Relaxed structures: ZrTe2

Sheets with different numbers of (0001) layers were taken from layered ZrTe2, stacked as in the bulk. Each sheet stands free in vacuum, and its atoms and in-plane lattice relaxed.

A sheet of ZrTe2 (P-3m1), 1 layer, relaxed in PBE+D3(BJ) (GPAW):
3
Lattice="3.8727 0 0 -1.9364 3.3539 0 0 0 16.6497" pbc="T T F"
Te 1.936 1.118 6.49
Zr 0 0 8.325
Te 0 2.236 10.159
